Relaxed structures: TiOs

In TiOs, a fraction x of the Os atoms was replaced by Ru. Every composition used one cell of 4 atoms with 2 of these sites, and the atoms and the lattice relaxed.

TiOs (Pm-3m), relaxed in PBEsol (VASP):
{"group": "Pm-3m", "cell": {"a": 3.061}, "sites": [["Os", "1a", 0, 0, 0], ["Ti", "1b", 0.5, 0.5, 0.5]]}

Ti2RuOs (Fm-3m), relaxed in PBEsol (VASP):
{"group": "Fm-3m", "cell": {"a": 6.106}, "sites": [["Os", "4b", 0, 0, 0.5], ["Ru", "4a", 0, 0, 0], ["Ti", "8c", 0.25, 0.25, 0.25]]}
